Relaxed structures: Cu2ZnGeSe4

In Cu2ZnGeSe4, one Se atom in 16 was replaced by Si or Sn. All runs used one cell of 32 atoms, in which the atoms and the lattice relaxed.

Cu2ZnGeSe4 (I-42m), relaxed in HSEsol+SOC:
{"group": "I-42m", "cell": {"a": 5.536, "c": 11.127}, "sites": [["Cu", "4d", 0, 0.5, 0.25], ["Ge", "2b", 0, 0, 0.5], ["Se", "8i", 0.2433, 0.2433, 0.6278], ["Zn", "2a", 0, 0, 0]]}

Si substituting for Se in Cu2ZnGeSe4 (I-42m), 1 in 16, relaxed in r2SCAN (doubtful: the k-mesh, or the interpolation on it, may be too coarse):
32
Lattice="5.5823 -5.5823 -0.0177 -5.5354 -5.5354 0 5.5764 -0.041 -11.2371" pbc="T T T"
Zn 0.038 -5.573 -11.185
Se 4.225 -7.014 -9.812
Se 7.014 -4.225 -9.812
Se 1.465 -4.174 -9.734
Se 4.174 -1.465 -9.734
Cu 5.588 -8.404 -8.421
Cu 2.827 -5.626 -8.41
Cu 8.404 -5.588 -8.421
Cu 5.626 -2.827 -8.41
Si 1.454 -6.989 -7.196
Se 6.946 -6.946 -7.079
Se 4.26 -9.795 -7.028
Se 4.208 -4.208 -7.035
Zn 2.792 -8.327 -5.72
Ge 0.134 -5.669 -5.704
Ge 5.598 -5.598 -5.608
Zn 2.767 -2.767 -5.569
Se 1.404 -9.74 -4.182
Se -1.342 -6.885 -4.174
Se 4.205 -6.939 -4.182
Se 1.35 -4.193 -4.174
Cu 0 -8.347 -2.851
Cu 2.811 -5.535 -2.851
Cu -2.766 -5.536 -2.814
Cu 0.001 -2.769 -2.814
Se 1.447 -6.982 -1.511
Se 4.162 -4.162 -1.429
Se -1.414 -4.122 -1.448
Se 1.404 -1.404 -1.435
Zn 0.035 -5.571 -0.068
Ge 2.797 -8.333 -0.017
Ge 2.784 -2.784 -0.01

Si substituting for Se in Cu2ZnGeSe4 (I-42m), 1 in 16, relaxed in PBEsol (doubtful: the k-mesh, or the interpolation on it, may be too coarse):
32
Lattice="5.5568 -5.5568 -0.02 -5.5181 -5.5181 0 5.5574 -0.0393 -11.1226" pbc="T T T"
Ge 8.333 -8.333 -11.136
Zn 0.037 -5.555 -11.066
Se 4.223 -6.982 -9.694
Se 6.982 -4.223 -9.694
Se 1.453 -4.176 -9.606
Se 4.176 -1.453 -9.606
Cu 5.567 -8.375 -8.333
Cu 2.843 -5.599 -8.336
Cu 8.375 -5.567 -8.333
Cu 5.599 -2.843 -8.336
Si 1.452 -6.971 -7.167
Se 4.229 -9.747 -6.97
Se 6.925 -6.925 -7.031
Se 4.179 -4.179 -6.973
Zn 2.773 -8.291 -5.658
Ge 0.139 -5.657 -5.654
Ge 5.574 -5.574 -5.552
Zn 2.755 -2.755 -5.511
Se 1.397 -9.686 -4.124
Se -1.351 -6.86 -4.119
Se 4.168 -6.915 -4.124
Se 1.342 -4.167 -4.119
Cu -0.013 -8.311 -2.819
Cu -2.761 -5.51 -2.783
Cu 2.793 -5.505 -2.819
Cu -0.008 -2.757 -2.783
Se 1.426 -6.944 -1.524
Se 4.153 -4.153 -1.433
Se -1.406 -4.112 -1.448
Se 1.385 -1.385 -1.446
Zn 0.031 -5.549 -0.072
Ge 2.768 -2.768 -0.012

Si substituting for Se in Cu2ZnGeSe4 (I-42m), 1 in 16, relaxed in r2SCAN+D3(BJ) (doubtful: the k-mesh, or the interpolation on it, may be too coarse):
32
Lattice="5.5488 -5.5488 -0.0186 -5.5022 -5.5022 0 5.544 -0.0418 -11.1762" pbc="T T T"
Ge 8.323 -8.323 -11.194
Zn 0.039 -5.541 -11.121
Se 4.205 -6.971 -9.759
Se 6.971 -4.205 -9.759
Se 1.457 -4.151 -9.679
Se 4.151 -1.457 -9.679
Cu 5.555 -8.356 -8.376
Cu 2.819 -5.592 -8.367
Cu 8.356 -5.555 -8.376
Cu 5.592 -2.819 -8.367
Si 1.446 -6.949 -7.164
Se 4.234 -9.737 -6.987
Se 6.906 -6.906 -7.044
Se 4.181 -4.181 -6.996
Zn 2.774 -8.276 -5.689
Ge 0.138 -5.64 -5.673
Ge 5.565 -5.565 -5.578
Zn 2.75 -2.75 -5.54
Se 1.397 -9.679 -4.161
Se 4.176 -6.899 -4.161
Se -1.336 -6.843 -4.15
Se 1.341 -4.166 -4.15
Cu -0.003 -8.298 -2.836
Cu -2.751 -5.502 -2.799
Cu 2.796 -5.499 -2.836
Cu -0.001 -2.752 -2.799
Se 1.438 -6.94 -1.508
Se -1.405 -4.097 -1.44
Se 4.139 -4.139 -1.42
Se 1.393 -1.393 -1.428
Zn 0.036 -5.538 -0.072
Ge 2.766 -2.766 -0.01

Si substituting for Se in Cu2ZnGeSe4 (I-42m), 1 in 16, relaxed in HSE06 (doubtful: the k-mesh, or the interpolation on it, may be too coarse):
32
Lattice="5.599 -5.599 -0.0262 -5.525 -5.525 0 5.5879 -0.0629 -11.408" pbc="T T T"
Zn 0.064 -5.589 -11.369
Se 4.236 -7.053 -9.995
Se 7.053 -4.236 -9.995
Se 1.484 -4.162 -9.922
Se 4.162 -1.484 -9.922
Cu 5.615 -8.425 -8.557
Cu 2.859 -5.634 -8.582
Cu 8.425 -5.615 -8.557
Cu 5.634 -2.859 -8.582
Si 1.459 -6.984 -7.278
Se 6.952 -6.952 -7.166
Se 4.311 -9.836 -7.126
Se 4.232 -4.232 -7.132
Zn 2.85 -8.375 -5.784
Ge 0.146 -5.671 -5.747
Ge 5.62 -5.62 -5.703
Zn 2.766 -2.766 -5.651
Se 1.412 -9.763 -4.275
Se 4.238 -6.937 -4.275
Se -1.313 -6.884 -4.247
Se 1.359 -4.212 -4.247
Cu 0.024 -8.354 -2.89
Cu -2.753 -5.536 -2.862
Cu 2.829 -5.549 -2.89
Cu 0.011 -2.772 -2.862
Se 1.486 -7.011 -1.494
Se 4.163 -4.163 -1.429
Se -1.419 -4.106 -1.444
Se 1.427 -1.427 -1.431
Zn 0.047 -5.572 -0.073
Ge 2.827 -8.352 -0.029
Ge 2.795 -2.795 -0.023

Sn substituting for Se in Cu2ZnGeSe4 (I-42m), 1 in 16, relaxed in r2SCAN:
32
Lattice="5.6495 -5.6495 -0.0234 -5.5404 -5.5404 0 5.6182 -0.0778 -11.3091" pbc="T T T"
Zn 0.074 -5.614 -11.249
Se 4.356 -7.116 -9.903
Se 7.116 -4.356 -9.903
Se 1.5 -4.199 -9.807
Se 4.199 -1.5 -9.807
Cu 3.107 -5.506 -8.671
Cu 5.506 -3.107 -8.671
Cu 5.693 -8.51 -8.457
Cu 8.51 -5.693 -8.457
Sn 1.582 -7.122 -7.357
Se 7.024 -7.024 -7.122
Se 4.349 -9.889 -7.046
Se 4.244 -4.244 -7.019
Ge 0.133 -5.673 -5.674
Zn 2.964 -8.504 -5.613
Ge 5.678 -5.678 -5.632
Zn 2.758 -2.758 -5.572
Se 1.441 -9.821 -4.163
Se 4.281 -6.982 -4.163
Se -1.346 -6.908 -4.164
Se 1.367 -4.195 -4.164
Cu 0.016 -8.394 -2.872
Cu 2.854 -5.556 -2.872
Cu -2.769 -5.548 -2.801
Cu 0.007 -2.772 -2.801
Se 1.471 -7.011 -1.571
Se 4.209 -4.209 -1.421
Se -1.421 -4.12 -1.44
Se 1.417 -1.417 -1.412
Ge 2.822 -8.362 -0.055
Zn 0.06 -5.6 -0.129
Ge 2.816 -2.816 -0.02

Sn substituting for Se in Cu2ZnGeSe4 (I-42m), 1 in 16, relaxed in PBEsol:
32
Lattice="5.6159 -5.6159 -0.0312 -5.5261 -5.5261 0 5.6021 -0.076 -11.2019" pbc="T T T"
Zn 0.077 -5.603 -11.137
Se 4.352 -7.08 -9.8
Se 7.08 -4.352 -9.8
Se 1.488 -4.207 -9.681
Se 4.207 -1.488 -9.681
Cu 3.121 -5.477 -8.595
Cu 5.477 -3.121 -8.595
Cu 5.662 -8.473 -8.384
Cu 8.473 -5.662 -8.384
Sn 1.576 -7.102 -7.339
Se 7.001 -7.001 -7.091
Se 4.306 -9.832 -7.009
Se 4.214 -4.214 -6.95
Ge 0.134 -5.661 -5.627
Ge 5.654 -5.654 -5.589
Zn 2.949 -8.475 -5.547
Zn 2.744 -2.744 -5.52
Se 1.42 -9.757 -4.114
Se -1.362 -6.879 -4.114
Se 4.231 -6.946 -4.114
Se 1.353 -4.164 -4.114
Cu -0.009 -8.353 -2.844
Cu -2.769 -5.518 -2.772
Cu 2.827 -5.517 -2.844
Cu -0.009 -2.757 -2.772
Se 1.446 -6.972 -1.592
Se 4.197 -4.197 -1.43
Se -1.414 -4.112 -1.441
Se 1.394 -1.394 -1.429
Ge 2.794 -8.32 -0.05
Zn 0.054 -5.58 -0.14
Ge 2.797 -2.797 -0.026

Sn substituting for Se in Cu2ZnGeSe4 (I-42m), 1 in 16, relaxed in r2SCAN+D3(BJ):
32
Lattice="5.6151 -5.6151 -0.0236 -5.5037 -5.5037 0 5.5828 -0.0791 -11.2457" pbc="T T T"
Zn 0.077 -5.581 -11.183
Se 4.337 -7.073 -9.848
Se 7.073 -4.337 -9.848
Se 1.493 -4.175 -9.748
Se 4.175 -1.493 -9.748
Cu 3.1 -5.468 -8.623
Cu 5.468 -3.1 -8.623
Cu 5.658 -8.462 -8.411
Cu 8.462 -5.658 -8.411
Sn 1.578 -7.081 -7.329
Se 6.98 -6.98 -7.085
Se 4.324 -9.828 -7.003
Se 4.215 -4.215 -6.97
Zn 2.943 -8.447 -5.584
Ge 0.141 -5.644 -5.648
Ge 5.643 -5.643 -5.599
Zn 2.738 -2.738 -5.54
Se 1.435 -9.756 -4.139
Se -1.336 -6.861 -4.14
Se 4.252 -6.938 -4.139
Se 1.358 -4.167 -4.14
Cu 0.012 -8.343 -2.858
Cu 2.839 -5.515 -2.858
Cu -2.75 -5.51 -2.786
Cu 0.006 -2.753 -2.786
Se 1.463 -6.967 -1.569
Se 4.186 -4.186 -1.409
Se -1.413 -4.091 -1.429
Se 1.408 -1.408 -1.404
Ge 2.802 -8.306 -0.053
Zn 0.061 -5.565 -0.135
Ge 2.799 -2.799 -0.018

Sn substituting for Se in Cu2ZnGeSe4 (I-42m), 1 in 16, relaxed in HSEsol+SOC:
32
Lattice="5.6315 -5.6315 -0.0124 -5.4711 -5.4711 0 5.5636 -0.0925 -11.232" pbc="T T T"
Zn 0.098 -5.569 -11.188
Se 4.337 -7.093 -9.829
Se 7.093 -4.337 -9.829
Se 1.501 -4.144 -9.765
Se 4.144 -1.501 -9.765
Cu 3.147 -5.426 -8.67
Cu 5.426 -3.147 -8.67
Cu 5.68 -8.471 -8.38
Cu 8.471 -5.68 -8.38
Sn 1.587 -7.058 -7.298
Se 4.351 -9.822 -6.952
Se 6.977 -6.977 -7.035
Se 4.231 -4.231 -6.943
Ge 0.137 -5.608 -5.654
Zn 2.955 -8.427 -5.572
Ge 5.65 -5.65 -5.574
Zn 2.732 -2.732 -5.514
Se 1.463 -9.764 -4.126
Se 4.293 -6.934 -4.126
Se -1.284 -6.838 -4.139
Se 1.367 -4.187 -4.139
Cu 0.049 -8.326 -2.848
Cu -2.717 -5.495 -2.793
Cu 2.855 -5.521 -2.848
Cu 0.024 -2.754 -2.793
Se 1.504 -6.975 -1.517
Se 4.189 -4.189 -1.383
Se -1.408 -4.063 -1.406
Se 1.44 -1.44 -1.378
Zn 0.077 -5.548 -0.109
Ge 2.836 -8.307 -0.045
Ge 2.813 -2.813 -0.012
